Relaxed structures: SbAsO3

One point defect at a time was put into a sheet of SbAsO3: Sb vacancy; As-on-Sb antisite. The perfect cell has 30 atoms. Its lattice was held, and the atoms relaxed.

A sheet of SbAsO3, relaxed in HSE06:
30
Lattice="5.9941 -4.5948 0 4.836 9.3463 0 0 0 17.1953" pbc="T T F"
As 4.344 -2.38 6.557
O 4.681 -0.647 6.644
As 3.958 2.267 6.557
As 9.566 2.319 6.557
O 4.295 4.001 6.644
O 9.903 4.053 6.644
O 5.982 -2.787 7.137
O 5.596 1.86 7.137
O 5.21 6.508 7.137
Sb 0.818 0.009 7.252
Sb 6.426 0.062 7.252
Sb 6.04 4.709 7.252
O 3.387 -2.571 8.042
O 3.001 2.076 8.042
O 8.609 2.128 8.042
O 0.39 -0.273 9.153
O 5.998 -0.221 9.153
O 5.612 4.426 9.153
Sb 3.815 -2.288 9.943
Sb 3.429 2.359 9.943
Sb 9.037 2.411 9.943
O 2.985 -0.489 10.058
O 2.599 4.158 10.058
O 8.207 4.21 10.058
As 1.347 -0.083 10.639
As 6.955 -0.031 10.639
O 1.684 1.651 10.552
O 7.292 1.703 10.552
As 6.569 4.616 10.639
O 6.906 6.35 10.552

A sheet of SbAsO3, relaxed in PBEsol:
30
Lattice="5.7826 -4.3765 0 4.6525 8.8848 0 0 0 17.1953" pbc="T T F"
As 4.154 -2.305 6.515
As 3.777 2.115 6.515
As 9.183 2.159 6.515
O 4.455 -0.538 6.584
O 4.079 3.883 6.584
O 9.485 3.927 6.584
O 5.838 -2.575 7.111
O 5.462 1.846 7.111
O 5.085 6.266 7.111
Sb 0.876 -0.066 7.264
Sb 6.282 -0.022 7.264
Sb 5.906 4.398 7.264
O 2.827 1.919 8.034
O 8.233 1.963 8.034
O 7.856 6.384 8.034
O 5.719 -0.269 9.161
O 5.342 4.151 9.161
O 4.965 8.572 9.161
Sb 3.768 -2.254 9.931
Sb 3.391 2.166 9.931
Sb 8.797 2.21 9.931
O 2.947 -0.387 10.084
O 2.57 4.034 10.084
O 7.976 4.078 10.084
O 1.564 1.651 10.611
O 6.97 1.694 10.611
O 6.593 6.115 10.611
As 1.263 -0.117 10.68
As 6.669 -0.073 10.68
As 6.292 4.347 10.68

A sheet of SbAsO3, relaxed in r2SCAN:
30
Lattice="5.8263 -4.5089 0 4.7513 9.2376 0 0 0 17.1953" pbc="T T F"
As 4.206 -2.331 6.54
As 3.847 2.251 6.54
As 9.315 2.325 6.54
O 4.53 -0.588 6.643
O 4.172 3.994 6.643
O 9.64 4.067 6.643
O 5.858 -2.704 7.129
O 5.499 1.878 7.129
O 5.141 6.46 7.129
Sb 0.845 -0.02 7.259
Sb 6.313 0.053 7.259
Sb 5.955 4.635 7.259
O 2.902 2.04 8.04
O 8.37 2.113 8.04
O 8.012 6.695 8.04
O 5.815 -0.214 9.156
O 5.457 4.368 9.156
O 5.099 8.95 9.156
Sb 3.758 -2.275 9.936
Sb 3.4 2.307 9.936
Sb 8.868 2.381 9.936
O 2.945 -0.45 10.066
O 2.586 4.132 10.066
O 8.054 4.205 10.066
O 1.617 1.666 10.553
O 7.085 1.74 10.553
O 6.727 6.322 10.553
As 1.292 -0.076 10.655
As 6.76 -0.003 10.655
As 6.402 4.579 10.655

A sheet of SbAsO3, relaxed in r2SCAN+D3(BJ)-ATM:
30
Lattice="5.7471 -4.4656 0 4.6907 9.1537 0 0 0 17.1953" pbc="T T F"
As 4.135 -2.312 6.537
As 3.783 2.228 6.537
As 9.178 2.302 6.537
O 4.456 -0.569 6.635
O 4.104 3.971 6.635
O 9.499 4.045 6.635
O 5.793 -2.667 7.119
O 5.441 1.873 7.119
O 5.089 6.413 7.119
Sb 0.855 -0.032 7.257
Sb 6.25 0.042 7.257
Sb 5.898 4.582 7.257
O 2.855 2.014 8.047
O 8.25 2.088 8.047
O 7.898 6.628 8.047
O 5.729 -0.219 9.148
O 5.376 4.321 9.148
O 5.024 8.861 9.148
Sb 3.729 -2.265 9.938
Sb 3.377 2.275 9.938
Sb 8.772 2.349 9.938
O 2.92 -0.434 10.076
O 2.568 4.106 10.076
O 7.963 4.18 10.076
O 1.582 1.664 10.56
O 6.977 1.738 10.56
O 6.625 6.278 10.56
As 1.262 -0.079 10.658
As 6.657 -0.005 10.658
As 6.305 4.535 10.658

A neutral Sb vacancy in a sheet of SbAsO3, 30-atom cell, spin-polarized, relaxed in HSE06:
29
Lattice="5.9941 -4.5948 0 4.836 9.3463 0 0 0 17.1953" pbc="T T F"
As 4.242 -2.386 6.501
O 4.658 -0.679 6.642
As 9.414 2.227 6.614
As 3.914 2.091 6.731
O 5.944 -2.867 6.798
O 9.733 3.958 6.764
Sb 0.737 -0.075 6.856
O 4.073 3.808 7.085
O 5.054 6.393 7.132
Sb 6.455 -0.02 7.194
O 5.536 1.744 7.331
Sb 5.858 4.6 7.485
O 2.781 1.552 8.05
O 3.467 -2.623 8.068
O 8.439 1.992 8.08
O 0.896 -0.09 8.828
O 6.286 -0.517 9.064
O 5.554 4.682 9.392
As 2.212 0.803 9.523
Sb 3.972 -2.239 9.943
O 3.385 -0.331 9.996
Sb 8.587 2.181 10.017
O 8.133 4.118 10.143
O 2.673 4.767 10.4
O 6.762 1.73 10.524
As 6.921 -0.078 10.678
O 1.749 1.833 10.673
O 7.098 6.462 10.652
As 6.577 4.782 10.822

A neutral Sb vacancy in a sheet of SbAsO3, 30-atom cell, spin-polarized, relaxed in PBEsol:
29
Lattice="5.7826 -4.3765 0 4.6525 8.8848 0 0 0 17.1953" pbc="T T F"
As 3.983 -2.289 6.496
As 9.087 2.033 6.532
O 9.297 3.814 6.63
O 4.357 -0.552 6.672
As 3.747 2 6.7
O 5.731 -2.641 6.812
Sb 0.762 -0.117 6.888
O 3.946 3.763 6.899
O 5.005 6.212 7.067
Sb 6.271 -0.106 7.215
O 5.391 1.747 7.335
Sb 5.817 4.356 7.44
O 8.141 1.788 8.039
O 2.579 1.642 8.106
O 7.843 6.319 8.079
O 0.759 -0.122 8.898
O 6.022 -0.601 9.091
O 5.317 4.395 9.326
As 2.079 0.812 9.584
Sb 3.834 -2.23 9.959
Sb 8.452 2.011 9.984
O 3.317 -0.261 10.063
O 7.951 3.991 10.116
O 2.681 4.369 10.44
O 6.607 1.659 10.541
As 6.694 -0.197 10.724
O 1.572 1.818 10.774
As 6.294 4.433 10.817
O 6.735 6.167 10.759

A neutral Sb vacancy in a sheet of SbAsO3, 30-atom cell, spin-polarized, relaxed in r2SCAN:
29
Lattice="5.8263 -4.5089 0 4.7513 9.2376 0 0 0 17.1953" pbc="T T F"
As 4.057 -2.338 6.496
As 9.192 2.219 6.57
O 4.454 -0.624 6.685
As 3.806 2.102 6.736
O 5.77 -2.78 6.83
O 9.46 3.964 6.764
Sb 0.743 -0.087 6.88
O 3.992 3.831 7.047
O 5.031 6.369 7.072
Sb 6.313 -0.043 7.186
O 5.427 1.753 7.353
Sb 5.813 4.561 7.478
O 2.671 1.63 8.094
O 8.251 1.92 8.051
O 8.015 6.634 8.061
O 0.842 -0.105 8.865
O 6.15 -0.546 9.06
O 5.394 4.689 9.371
As 2.155 0.812 9.562
Sb 3.891 -2.243 9.921
O 3.366 -0.305 9.994
Sb 8.459 2.158 9.988
O 7.975 4.115 10.071
O 2.674 4.656 10.434
O 6.608 1.75 10.477
As 6.738 -0.064 10.684
O 1.682 1.808 10.744
O 6.924 6.424 10.696
As 6.414 4.729 10.815

A neutral Sb vacancy in a sheet of SbAsO3, 30-atom cell, spin-polarized, relaxed in r2SCAN+D3(BJ)-ATM:
29
Lattice="5.7471 -4.4656 0 4.6907 9.1537 0 0 0 17.1953" pbc="T T F"
As 3.977 -2.314 6.5
As 9.065 2.185 6.554
O 4.367 -0.602 6.706
As 3.738 2.089 6.746
O 9.315 3.936 6.734
O 5.696 -2.743 6.819
Sb 0.743 -0.099 6.876
O 3.942 3.824 7.005
O 4.997 6.332 7.042
Sb 6.243 -0.05 7.191
O 5.368 1.756 7.353
Sb 5.774 4.517 7.457
O 8.153 1.885 8.053
O 7.89 6.555 8.07
O 2.64 1.685 8.152
O 0.815 -0.108 8.862
O 6.075 -0.557 9.062
O 5.316 4.642 9.34
As 2.115 0.813 9.578
Sb 3.844 -2.243 9.927
O 3.336 -0.297 9.996
Sb 8.383 2.133 9.986
O 7.891 4.09 10.071
O 6.527 1.741 10.47
O 2.663 4.594 10.458
As 6.644 -0.072 10.692
O 6.807 6.371 10.706
O 1.619 1.78 10.776
As 6.309 4.67 10.804

A neutral As-on-Sb antisite in a sheet of SbAsO3, 30-atom cell, relaxed in HSE06:
30
Lattice="5.9941 -4.5948 0 4.836 9.3463 0 0 0 17.1953" pbc="T T F"
As 3.586 6.922 6.542
As 4.317 -2.393 6.562
As 3.907 2.299 6.636
O 9.914 4.063 6.636
O 4.627 -0.654 6.672
O 4.276 4.021 6.683
O 5.974 -2.774 7.11
O 5.23 6.522 7.112
Sb 0.827 0.03 7.233
O 5.536 1.859 7.2
Sb 6.377 0.061 7.252
Sb 6.046 4.716 7.256
O 8.628 2.132 8.028
O 2.922 2.144 8.128
O 8.223 6.715 8.056
O 0.423 -0.241 9.143
O 6.008 -0.269 9.155
O 5.635 4.479 9.155
As 3.286 2.423 9.865
Sb 9.065 2.408 9.927
Sb 3.83 -2.317 9.954
O 3.013 -0.519 10.023
O 2.618 4.078 10.02
O 8.215 4.189 10.068
O 7.347 1.643 10.537
O 1.766 1.699 10.482
As 1.412 -0.051 10.606
As 6.969 -0.076 10.626
As 6.572 4.602 10.648
O 6.936 6.334 10.612

A neutral As-on-Sb antisite in a sheet of SbAsO3, 30-atom cell, relaxed in PBEsol:
30
Lattice="5.7826 -4.3765 0 4.6525 8.8848 0 0 0 17.1953" pbc="T T F"
As 4.135 -2.321 6.52
As 9.202 2.159 6.497
O 4.41 -0.548 6.611
As 3.735 2.153 6.602
O 4.073 3.907 6.614
O 9.497 3.929 6.57
O 5.829 -2.572 7.099
O 5.111 6.281 7.082
O 5.415 1.847 7.167
Sb 0.882 -0.058 7.253
Sb 6.242 -0.02 7.257
Sb 5.922 4.41 7.27
O 8.257 1.966 8.018
O 7.854 6.326 8.043
O 2.757 2.013 8.133
O 5.735 -0.313 9.157
O 5.358 4.204 9.158
O 4.99 8.567 9.156
Sb 3.78 -2.289 9.94
Sb 8.824 2.225 9.91
As 3.218 2.262 9.876
O 2.98 -0.43 10.043
O 2.582 3.968 10.077
O 7.983 4.065 10.082
O 1.634 1.668 10.544
As 1.336 -0.124 10.649
O 7.013 1.658 10.585
As 6.663 -0.089 10.67
As 6.289 4.331 10.682
O 6.618 6.096 10.665

A neutral As-on-Sb antisite in a sheet of SbAsO3, 30-atom cell, relaxed in r2SCAN:
30
Lattice="5.8263 -4.5089 0 4.7513 9.2376 0 0 0 17.1953" pbc="T T F"
As 4.182 -2.344 6.546
As 9.33 2.332 6.523
As 3.8 2.285 6.62
O 9.648 4.077 6.639
O 4.479 -0.596 6.674
O 4.157 4.016 6.675
O 5.849 -2.694 7.11
O 5.162 6.475 7.1
Sb 0.852 -0.002 7.246
O 5.443 1.879 7.193
Sb 6.267 0.056 7.257
Sb 5.963 4.646 7.26
O 8.389 2.113 8.022
O 2.824 2.118 8.128
O 8.008 6.636 8.051
O 0.381 -0.263 9.151
O 5.83 -0.262 9.156
O 5.475 4.423 9.151
Sb 3.772 -2.313 9.945
As 3.247 2.383 9.864
Sb 8.894 2.383 9.915
O 2.977 -0.487 10.029
O 2.605 4.057 10.042
O 8.06 4.188 10.064
O 1.702 1.703 10.495
O 7.134 1.689 10.532
As 1.367 -0.06 10.626
As 6.768 -0.037 10.645
O 6.753 6.303 10.611
As 6.402 4.561 10.658

A neutral As-on-Sb antisite in a sheet of SbAsO3, 30-atom cell, relaxed in r2SCAN+D3(BJ)-ATM:
30
Lattice="5.7471 -4.4656 0 4.6907 9.1537 0 0 0 17.1953" pbc="T T F"
As 4.113 -2.324 6.543
As 9.193 2.308 6.518
As 3.738 2.263 6.619
O 9.507 4.054 6.632
O 4.407 -0.577 6.665
O 4.092 3.994 6.663
O 5.784 -2.658 7.102
O 5.111 6.429 7.087
Sb 0.861 -0.016 7.246
O 5.387 1.875 7.184
Sb 6.206 0.046 7.254
Sb 5.907 4.594 7.257
O 8.27 2.086 8.029
O 2.78 2.099 8.139
O 7.894 6.569 8.057
O 0.366 -0.272 9.146
O 5.745 -0.268 9.147
O 5.391 4.378 9.141
Sb 3.741 -2.306 9.947
As 3.221 2.357 9.871
Sb 8.796 2.354 9.916
O 2.955 -0.475 10.04
O 2.586 4.034 10.06
O 7.965 4.163 10.069
O 1.669 1.695 10.506
O 7.022 1.691 10.536
As 1.339 -0.068 10.631
As 6.659 -0.034 10.648
O 6.649 6.258 10.617
As 6.301 4.516 10.658
